Relaxed structures: SiC

Hydrostatic pressure was applied to SiC. The atoms and the lattice relaxed at each pressure.

SiC (Imm2), relaxed in SCAN0 (VASP):
{"group": "Imm2", "cell": {"a": 3.049, "b": 5.605, "c": 5.185}, "sites": [["C", "4d", 0, 0.1439, 0.1842], ["Si", "4d", 0, 0.2069, 0.8158]]}

SiC (Imm2), relaxed in vdW-DF-cx (SIESTA):
{"group": "Imm2", "cell": {"a": 3.093, "b": 5.684, "c": 5.253}, "sites": [["C", "4d", 0, 0.1429, 0.1841], ["Si", "4d", 0, 0.2069, 0.8159]]}

SiC (Imm2), at 4 GPa, relaxed in r2SCAN (VASP):
{"group": "Imm2", "cell": {"a": 3.05, "b": 5.607, "c": 5.175}, "sites": [["C", "4d", 0, 0.1442, 0.1845], ["Si", "4d", 0, 0.2067, 0.8155]]}

SiC (Imm2), at 4 GPa, relaxed in PBEsol (VASP):
{"group": "Imm2", "cell": {"a": 3.049, "b": 5.617, "c": 5.154}, "sites": [["C", "4d", 0, 0.1416, 0.185], ["Si", "4d", 0, 0.2071, 0.815]]}

SiC (Imm2), at 4 GPa, relaxed in SCAN0 (VASP):
{"group": "Imm2", "cell": {"a": 3.033, "b": 5.578, "c": 5.141}, "sites": [["C", "4d", 0, 0.1438, 0.1846], ["Si", "4d", 0, 0.2067, 0.8154]]}

SiC (Imm2), at 4 GPa, relaxed in vdW-DF-cx (SIESTA):
{"group": "Imm2", "cell": {"a": 3.074, "b": 5.652, "c": 5.204}, "sites": [["C", "4d", 0, 0.3572, 0.1845], ["Si", "4d", 0, 0.2933, 0.8155]]}

SiC (Imm2), at 8 GPa, relaxed in r2SCAN (VASP):
{"group": "Imm2", "cell": {"a": 3.033, "b": 5.58, "c": 5.131}, "sites": [["C", "4d", 0, 0.144, 0.1849], ["Si", "4d", 0, 0.2065, 0.8151]]}

SiC (Imm2), at 8 GPa, relaxed in PBEsol (VASP):
{"group": "Imm2", "cell": {"a": 3.032, "b": 5.591, "c": 5.108}, "sites": [["C", "4d", 0, 0.1414, 0.1855], ["Si", "4d", 0, 0.2069, 0.8145]]}

SiC (Imm2), at 8 GPa, relaxed in SCAN0 (VASP):
{"group": "Imm2", "cell": {"a": 3.017, "b": 5.553, "c": 5.1}, "sites": [["C", "4d", 0, 0.1436, 0.185], ["Si", "4d", 0, 0.2066, 0.815]]}

SiC (Imm2), at 8 GPa, relaxed in vdW-DF-cx (SIESTA):
{"group": "Imm2", "cell": {"a": 3.056, "b": 5.624, "c": 5.157}, "sites": [["C", "4d", 0, 0.1426, 0.185], ["Si", "4d", 0, 0.2065, 0.815]]}

SiC (Imm2), at 16 GPa, relaxed in r2SCAN (VASP):
{"group": "Imm2", "cell": {"a": 3.003, "b": 5.533, "c": 5.052}, "sites": [["C", "4d", 0, 0.3565, 0.1857], ["Si", "4d", 0, 0.2938, 0.8143]]}

SiC (Imm2), at 16 GPa, relaxed in PBEsol (VASP):
{"group": "Imm2", "cell": {"a": 3.002, "b": 5.549, "c": 5.021}, "sites": [["C", "4d", 0, 0.1409, 0.1866], ["Si", "4d", 0, 0.2064, 0.8134]]}

SiC (Imm2), at 16 GPa, relaxed in SCAN0 (VASP):
{"group": "Imm2", "cell": {"a": 2.989, "b": 5.509, "c": 5.024}, "sites": [["C", "4d", 0, 0.1432, 0.1858], ["Si", "4d", 0, 0.2062, 0.8142]]}

SiC (Imm2), at 16 GPa, relaxed in vdW-DF-cx (SIESTA):
{"group": "Imm2", "cell": {"a": 3.025, "b": 5.576, "c": 5.07}, "sites": [["C", "4d", 0, 0.1422, 0.186], ["Si", "4d", 0, 0.206, 0.814]]}
